Relaxed structures: Rb3Au3Sb2

A uniaxial stress strained Rb3Au3Sb2 along [0001]. Positive strain is tensile. The atoms and the rest of the lattice relaxed, so that the only stress is the imposed one.

Rb3Au3Sb2 (R-3m), relaxed in PBE (VASP):
{"group": "R-3m", "cell": {"a": 6.662, "c": 21.982}, "sites": [["Au", "9e", 0, 0.5, 0], ["Rb", "3b", 0, 0, 0.5], ["Rb", "6c", 0, 0, 0.0818], ["Sb", "6c", 0, 0, 0.2481]]}

Rb3Au3Sb2 (R-3m), -0.75% uniaxial strain along [0001], relaxed in PBE (VASP):
{"group": "R-3m", "cell": {"a": 6.682, "c": 21.817}, "sites": [["Au", "9e", 0, 0.5, 0], ["Rb", "3b", 0, 0, 0.5], ["Rb", "6c", 0, 0, 0.0817], ["Sb", "6c", 0, 0, 0.2479]]}

Rb3Au3Sb2 (R-3m), -1.5% uniaxial strain along [0001], relaxed in PBE (VASP):
{"group": "R-3m", "cell": {"a": 6.704, "c": 21.652}, "sites": [["Au", "9e", 0, 0.5, 0], ["Rb", "3b", 0, 0, 0.5], ["Rb", "6c", 0, 0, 0.0816], ["Sb", "6c", 0, 0, 0.2478]]}

Rb3Au3Sb2 (R-3m), -2.25% uniaxial strain along [0001], relaxed in PBE (VASP):
{"group": "R-3m", "cell": {"a": 6.727, "c": 21.488}, "sites": [["Au", "9e", 0, 0.5, 0], ["Rb", "3b", 0, 0, 0.5], ["Rb", "6c", 0, 0, 0.0815], ["Sb", "6c", 0, 0, 0.2476]]}

Rb3Au3Sb2 (R-3m), -2.25% uniaxial strain along [0001], other dimensions held, relaxed in PBE (VASP):
{"group": "R-3m", "cell": {"a": 6.662, "c": 21.488}, "sites": [["Au", "9e", 0, 0.5, 0], ["Rb", "3b", 0, 0, 0.5], ["Rb", "6c", 0, 0, 0.0813], ["Sb", "6c", 0, 0, 0.2467]]}
